ScTaS2 (Pnnm)

The starting structure is that of ZrTe (Pnma), with Zr replaced by equal parts of Sc and Ta and Te replaced by S in one ordered arrangement.

Method
VASP relaxed the cell in PBEsol, with PBE PAW potentials (S, Sc_sv, Ta_pv), a 520 eV cutoff, Gaussian smearing of 0.1 eV. A copy was also relaxed with the machine-learned potential MACE-MPA-0.

Computing times, on virtual CPUs of a shared server
Method | k-points | One run
PBEsol (VASP) | 12×6×7 | 2.9 min on 2 CPUs
LAK (VASP) | 12×6×7 | 5.4 min on 4 CPUs
MACE-MPA-0 | n/a | under 1 s on 1 CPU
One run is the wall time to compute the 8-atom cell from scratch, at fixed geometry with those k-points, plus any analysis of its bands, orbitals and charges, which differs between methods.

The density of states is a broadened average over interpolated bands, and can be 20% or more from the value at the Fermi level itself. The formation energy's elemental references include the S8 molecule.

Structure
The crystal is orthorhombic (Pnnm). Its primitive cell in JSON:
{"lattice_angstrom": [[3.2848, 0.0, 0.0], [0.0, 6.742, 0.0], [0.0, 0.0, 5.6825]], "species": ["S", "S", "S", "S", "Sc", "Sc", "Ta", "Ta"], "fractional": [[0.0, 0.0017, 0.4167], [0.5, 0.5017, 0.5833], [0.0, 0.4983, 0.0833], [0.5, 0.9983, 0.9167], [0.5, 0.75, 0.25], [0.0, 0.25, 0.75], [0.5, 0.25, 0.25], [0.0, 0.75, 0.75]]}

Properties
Method | Formation energy (eV/atom) | Volume per atom (Å³) | Bulk modulus (GPa) | Density of states at E_F (states/eV per atom)
PBEsol | −1.398 | 15.73 | n/a | 0.49
MACE-MPA-0 | −1.236 | 16.32 | 179 | n/a

It has no band gap in PBEsol, and the states at the Fermi level are mainly Ta d and Sc d.

Stability
At 0 K, MACE-MPA-0 finds a vibration that is very soft or unstable.